Relaxed structures: In2Bi2Se5

In In2Bi2Se5, every In atom was replaced by Al, Ga or Tl. Each began in the structure of In2Bi2Se5, and the atoms and the lattice relaxed within its symmetry.

In2Bi2Se5 (P-3m1), relaxed in rev-vdW-DF2 (VASP):
{"group": "P-3m1", "cell": {"a": 4.2, "c": 16.146}, "sites": [["Bi", "2c", 0, 0, 0.3267], ["In", "2d", "1/3", "2/3", 0.1025], ["Se", "1a", 0, 0, 0], ["Se", "2d", "1/3", "2/3", 0.4224], ["Se", "2d", "1/3", "2/3", 0.7952]]}

Al2Bi2Se5 (P-3m1), unstable to distortion according to a learned potential, relaxed in rev-vdW-DF2 (VASP):
{"group": "P-3m1", "cell": {"a": 3.747, "c": 18.13}, "sites": [["Al", "2d", "1/3", "2/3", 0.0938], ["Bi", "2c", 0, 0, 0.3346], ["Se", "1a", 0, 0, 0], ["Se", "2d", "1/3", "2/3", 0.4378], ["Se", "2d", "1/3", "2/3", 0.8364]]}

Ga2Bi2Se5 (P-3m1), relaxed in rev-vdW-DF2 (VASP):
{"group": "P-3m1", "cell": {"a": 4.084, "c": 15.827}, "sites": [["Bi", "2c", 0, 0, 0.3157], ["Ga", "2d", "1/3", "2/3", 0.0936], ["Se", "1a", 0, 0, 0], ["Se", "2d", "1/3", "2/3", 0.4176], ["Se", "2d", "1/3", "2/3", 0.8116]]}

Tl2Bi2Se5 (P-3m1), relaxed in rev-vdW-DF2 (VASP):
{"group": "P-3m1", "cell": {"a": 4.244, "c": 16.261}, "sites": [["Bi", "2c", 0, 0, 0.3315], ["Se", "1a", 0, 0, 0], ["Se", "2d", "1/3", "2/3", 0.4264], ["Se", "2d", "1/3", "2/3", 0.783], ["Tl", "2d", "1/3", "2/3", 0.1057]]}

Al2Bi2Se5 (P-3m1), held on the lattice of In2Bi2Se5, relaxed in r2SCAN+rVV10 (VASP):
{"group": "P-3m1", "cell": {"a": 4.158, "c": 16.348}, "sites": [["Al", "2d", "1/3", "2/3", 0.0898], ["Bi", "2c", 0, 0, 0.3002], ["Se", "1a", 0, 0, 0], ["Se", "2d", "1/3", "2/3", 0.3936], ["Se", "2d", "1/3", "2/3", 0.8271]]}

Al2Bi2Se5 (P-3m1), held on the lattice of In2Bi2Se5, relaxed in rev-vdW-DF2 (VASP):
{"group": "P-3m1", "cell": {"a": 4.186, "c": 16.243}, "sites": [["Al", "2d", "1/3", "2/3", 0.0909], ["Bi", "2c", 0, 0, 0.3034], ["Se", "1a", 0, 0, 0], ["Se", "2d", "1/3", "2/3", 0.3987], ["Se", "2d", "1/3", "2/3", 0.8245]]}
